Rb2Au2I3Br3 (Fmm2)

Rb2Au2I3Br3 was derived from Cs2Au2I3Br3 (Fmm2; itself made from CsAuBr3 by substitution) by replacing Cs by Rb.

We optimised the atoms and lattice with plane-wave PBEsol in GPAW, keeping the symmetry. We then ran the hybrid HSEsol (VASP) on the result. For comparison we relaxed it with the machine-learned potential SevenNet-l3i5.

Computing times, on virtual CPUs of a shared server
Method | k-points | One run
PBEsol (GPAW) | 4×4×4 | 4 min on 2 CPUs
TPSS (VASP) | 4×4×4 | not given
HSEsol (VASP) | 2×2×2 | not given
SevenNet-l3i5 | n/a | under 1 s on 1 CPU
One run is the wall time to compute the 10-atom cell from scratch, at fixed geometry with those k-points, plus any analysis of its bands, orbitals and charges, which differs between methods.

A machine-learned potential finds that this structure, once disturbed, distorts and gains at least 16 meV per atom. The HSEsol k-mesh misses a band edge, which was reached by a step of 0.16 eV along the PBEsol bands. Spin-orbit coupling is left out of the properties listed below, though the crystal holds I. The formation energy's elemental references include the Br2 molecule and the I2 molecule.

The crystal is orthorhombic (Fmm2). Its primitive cell in JSON:
{"lattice_angstrom": [[0.0, 5.663, 5.7611], [5.4914, 0.0, 5.7611], [5.4914, 5.663, 0.0]], "species": ["Br", "Br", "Br", "I", "I", "I", "Rb", "Rb", "Au", "Au"], "fractional": [[0.2764, 0.2764, 0.7236], [0.7742, 0.228, 0.2258], [0.228, 0.7742, 0.772], [0.2411, 0.7611, 0.2389], [0.7197, 0.7197, 0.2803], [0.7611, 0.2411, 0.7589], [0.7538, 0.7538, 0.7462], [0.2538, 0.2538, 0.2462], [0.9999, 0.9999, 0.0001], [0.492, 0.492, 0.508]]}

Band gap (eV): PBEsol gives 0.10, HSEsol gives 0.35
Formation energy (eV/atom): PBEsol gives −0.908, SevenNet-l3i5 gives −0.873
Volume per atom (Å³): PBEsol gives 35.83, SevenNet-l3i5 gives 39.24

The PBEsol gap is so narrow that the bands may be crossed or inverted.

At 0 K, SevenNet-l3i5 finds a vibration that is very soft or unstable.